Relaxed structures: TaCo2In

In TaCo2In, every Co atom was replaced by Mn, Cu or Ir. Each began in the structure of TaCo2In, and the atoms and the lattice relaxed within its symmetry.

TaCo2In (P4/mmm), spin-polarized, relaxed in r2SCAN (VASP) (doubtful):
{"group": "P4/mmm", "cell": {"a": 3.096, "c": 6.183}, "sites": [["Co", "2g", 0, 0, 0.2267], ["In", "1d", 0.5, 0.5, 0.5], ["Ta", "1c", 0.5, 0.5, 0]]}

TaMn2In (P4/mmm), spin-polarized, relaxed in r2SCAN (VASP) (doubtful):
{"group": "P4/mmm", "cell": {"a": 3.277, "c": 6.267}, "sites": [["In", "1d", 0.5, 0.5, 0.5], ["Mn", "2g", 0, 0, 0.223], ["Ta", "1c", 0.5, 0.5, 0]]}

TaCu2In (P4/mmm), relaxed in r2SCAN (VASP):
{"group": "P4/mmm", "cell": {"a": 2.935, "c": 7.221}, "sites": [["Cu", "2g", 0, 0, 0.2463], ["In", "1d", 0.5, 0.5, 0.5], ["Ta", "1c", 0.5, 0.5, 0]]}

TaIr2In (P4/mmm), unstable to distortion according to a learned potential, relaxed in r2SCAN (VASP):
{"group": "P4/mmm", "cell": {"a": 3.349, "c": 5.961}, "sites": [["In", "1d", 0.5, 0.5, 0.5], ["Ir", "2g", 0, 0, 0.237], ["Ta", "1c", 0.5, 0.5, 0]]}

TaIr2In (P4/mmm), held on the lattice of TaCo2In, relaxed in PBEsol (Quantum ESPRESSO):
{"group": "P4/mmm", "cell": {"a": 3.084, "c": 6.021}, "sites": [["In", "1d", 0.5, 0.5, 0.5], ["Ir", "2g", 0, 0, 0.2475], ["Ta", "1c", 0.5, 0.5, 0]]}

TaIr2In (P4/mmm), held on the lattice of TaCo2In, relaxed in r2SCAN (VASP):
{"group": "P4/mmm", "cell": {"a": 3.095, "c": 6.183}, "sites": [["In", "1d", 0.5, 0.5, 0.5], ["Ir", "2g", 0, 0, 0.2442], ["Ta", "1c", 0.5, 0.5, 0]]}
